Relaxed structures: La2FeTiO6

Hydrostatic pressure was applied to La2FeTiO6. The atoms and the lattice relaxed at each pressure.

La2FeTiO6 (P4/mmm), spin-polarized, unstable to distortion according to a learned potential, relaxed in PBE (Quantum ESPRESSO):
{"group": "P4/mmm", "cell": {"a": 5.594, "c": 3.912}, "sites": [["Fe", "1a", 0, 0, 0], ["La", "2e", 0, 0.5, 0.5], ["O", "1b", 0, 0, 0.5], ["O", "1d", 0.5, 0.5, 0.5], ["O", "4j", 0.2552, 0.2552, 0], ["Ti", "1c", 0.5, 0.5, 0]]}

La2FeTiO6 (P4/mmm), at 1.5 GPa, spin-polarized, relaxed in PBE (Quantum ESPRESSO):
{"group": "P4/mmm", "cell": {"a": 5.576, "c": 3.901}, "sites": [["Fe", "1a", 0, 0, 0], ["La", "2e", 0, 0.5, 0.5], ["O", "1b", 0, 0, 0.5], ["O", "1d", 0.5, 0.5, 0.5], ["O", "4j", 0.2549, 0.2549, 0], ["Ti", "1c", 0.5, 0.5, 0]]}

La2FeTiO6 (P4/mmm), at 3 GPa, spin-polarized, relaxed in PBE (Quantum ESPRESSO):
{"group": "P4/mmm", "cell": {"a": 5.559, "c": 3.891}, "sites": [["Fe", "1a", 0, 0, 0], ["La", "2e", 0, 0.5, 0.5], ["O", "1b", 0, 0, 0.5], ["O", "1d", 0.5, 0.5, 0.5], ["O", "4j", 0.2547, 0.2547, 0], ["Ti", "1c", 0.5, 0.5, 0]]}

La2FeTiO6 (P4/mmm), at 6 GPa, spin-polarized, relaxed in PBE (Quantum ESPRESSO):
{"group": "P4/mmm", "cell": {"a": 5.53, "c": 3.872}, "sites": [["Fe", "1a", 0, 0, 0], ["La", "2e", 0, 0.5, 0.5], ["O", "1b", 0, 0, 0.5], ["O", "1d", 0.5, 0.5, 0.5], ["O", "4j", 0.2545, 0.2545, 0], ["Ti", "1c", 0.5, 0.5, 0]]}
